PdSiTe (F-43m)

PdSiTe was built from PdGeTe (F-43m) by replacing Ge by Si.

Method
Our DFT code relaxed the cell in PBEsol, with our DFT code's soft PAW datasets, plane waves to 420 eV, Gaussian smearing of 0.1 eV. A copy was also relaxed with the hybrid HSE06 (our DFT code).

Computing times, on virtual CPUs of a shared AMD EPYC server
Method | k-points | One run
PBEsol (our DFT code) | 10×10×10 | 16 s on 1 CPU
r2SCAN (our DFT code) | 10×10×10 | 24 s on 1 CPU
r2SCAN-L (VASP) | 10×10×10 | not given
HSE06 (our DFT code) | 8×8×8 | 43 s on 2 CPUs
HISS+SOC (our DFT code) | 8×8×8 | 95 s on 8 CPUs
RPA@r2SCAN (VASP) | n/a | not given
PBEsol+DMFT (w2dynamics) | 16×16×16 | not given
One run is the wall time to compute the 3-atom cell from scratch, at fixed geometry with those k-points, plus any analysis of its bands, orbitals and charges, which differs between methods. The RPA's time for a cell covers about twenty starts of its program, on the primitive cell and several k-meshes, which count as one run. DMFT's k-points and times are for primitive cells, which can have fewer atoms, and one run covers its bands and all the iterations of its loop.

The plasma energy is the unscreened one, from the bands' slopes on the Fermi surface, which was sampled on a fine grid of its own, and not on the k-mesh. It is not the plasmon's energy, which is shifted by transitions between bands. Among metals that have been measured, Drude fits to optical data mostly come within 10% of such values for simple and noble metals. They are up to about 40% lower for transition metals and their compounds, and lower still for strongly correlated ones. The resistivity is only the part that phonons cause in a perfect, ordered crystal, by the Boltzmann equation with harmonic phonons and no thermal expansion. In tests, half of 74 compounds measured 1.1 to 2 times r2SCAN's value, or 1.2 to 2.1 times PBEsol's, in part from their defects. A quarter measured more, carbides often several times as much, and a few about a third less than was computed. HSE06 tends to make a metal's bands too wide and its moments too large, so a GGA is often nearer to measurement.

Structure
The crystal is cubic, F-43m (No. 216), with a = 6.276 Å. Its sites are Si 4c (1/4, 1/4, 1/4); Pd 4a (0, 0, 0); Te 4d (1/4, 1/4, 3/4).

Properties
Property | Method and value
Formation energy (eV/atom) | PBEsol gives −0.110, HSE06 gives −0.100
Volume per atom (Å³) | PBEsol gives 20.60, HSE06 gives 21.02
Resistivity from phonons at 300 K (mean over directions), in μΩ cm | PBEsol gives 44.9
Drude plasma energy (mean over directions), in eV | PBEsol gives 2.34

It has no band gap in PBEsol, and the states at the Fermi level are mainly Te p, Pd d and Si p. It has none in HSE06 or HISS+SOC either. r2SCAN-L in the program VASP disagrees on the formation energy, giving 0.058 eV/atom. r2SCAN in our DFT code disagrees on the formation energy, giving 0.026 eV/atom. Dynamical mean-field theory (PBEsol+DMFT in w2dynamics; U = 5.1 eV and J = 0.7 eV on Pd d; a static U of 2 eV on Te p) describes the paramagnet at 600 K. Such results depend on U and J, and some true Mott insulators stay metals. The paramagnet is a Fermi liquid. It has a mass enhancement of 1.0 and no large unscreened d moment.

Stability
At 0 K, PBEsol finds no imaginary vibration in a supercell of 192 atoms, though r2SCAN in our DFT code finds an imaginary vibration in a supercell of 375 atoms, which may only come from too few k-points. The RPA's numerical error is about 5 meV per atom in a crystal with a clear gap and 15 in one without, or at times three times that, so it doesn't resolve smaller differences. In RPA@r2SCAN (VASP), at the PBEsol geometry and so with some strain energy, this crystal's formation energy from the elements is 0.014 eV/atom.